Relaxed structures: Li6VBr8

In Li6VBr8, one Br atom in 16 (6-fold site) was replaced by S, Se or Te. All runs used one cell of 30 atoms, in which the atoms and the lattice relaxed.

Li6VBr8 (I4/mmm), spin-polarized, relaxed in LDA (GPAW):
{"group": "I4/mmm", "cell": {"a": 7.511, "c": 10.62}, "sites": [["Br", "4d", 0, 0.5, 0.25], ["Br", "4e", 0, 0, 0.2427], ["Br", "8h", 0.2426, 0.2426, 0], ["Li", "4c", 0, 0.5, 0], ["Li", "8f", 0.25, 0.25, 0.25], ["V", "2a", 0, 0, 0]]}

S substituting for Br (6-fold site) in Li6VBr8 (I4/mmm), 1 in 16, spin-polarized, relaxed in LDA (GPAW):
{"group": "P-4m2", "cell": {"a": 7.489, "c": 10.644}, "sites": [["Br", "1a", 0, 0, 0], ["Br", "1b", 0.5, 0.5, 0], ["Br", "1d", 0, 0, 0.5], ["Br", "2g", 0, 0.5, 0.0081], ["Br", "2g", 0, 0.5, 0.4858], ["Br", "8l", 0.2391, 0.2591, 0.2469], ["Li", "2e", 0, 0, 0.2589], ["Li", "2f", 0.5, 0.5, 0.2796], ["Li", "4h", 0.2524, 0.2524, 0], ["Li", "4i", 0.2757, 0.2757, 0.5], ["S", "1c", 0.5, 0.5, 0.5], ["V", "2g", 0, 0.5, 0.2484]]}

Se substituting for Br (6-fold site) in Li6VBr8 (I4/mmm), 1 in 16, spin-polarized, relaxed in LDA (GPAW):
{"group": "P-4m2", "cell": {"a": 7.52, "c": 10.687}, "sites": [["Br", "1a", 0, 0, 0], ["Br", "1b", 0.5, 0.5, 0], ["Br", "1d", 0, 0, 0.5], ["Br", "2g", 0, 0.5, 0.0074], ["Br", "2g", 0, 0.5, 0.4828], ["Br", "8l", 0.2378, 0.2589, 0.2455], ["Li", "2e", 0, 0, 0.2545], ["Li", "2f", 0.5, 0.5, 0.2694], ["Li", "4h", 0.2512, 0.2512, 0], ["Li", "4i", 0.266, 0.266, 0.5], ["Se", "1c", 0.5, 0.5, 0.5], ["V", "2g", 0, 0.5, 0.2467]]}

Te substituting for Br (6-fold site) in Li6VBr8 (I4/mmm), 1 in 16, spin-polarized, relaxed in LDA (GPAW):
{"group": "P-4m2", "cell": {"a": 7.575, "c": 10.773}, "sites": [["Br", "1a", 0, 0, 0], ["Br", "1b", 0.5, 0.5, 0], ["Br", "1d", 0, 0, 0.5], ["Br", "2g", 0, 0.5, 0.0064], ["Br", "2g", 0, 0.5, 0.4785], ["Br", "8l", 0.2355, 0.2585, 0.2434], ["Li", "2e", 0, 0, 0.2462], ["Li", "2f", 0.5, 0.5, 0.2517], ["Li", "4h", 0.2492, 0.2492, 0], ["Li", "4i", 0.2498, 0.2498, 0.5], ["Te", "1c", 0.5, 0.5, 0.5], ["V", "2g", 0, 0.5, 0.2446]]}
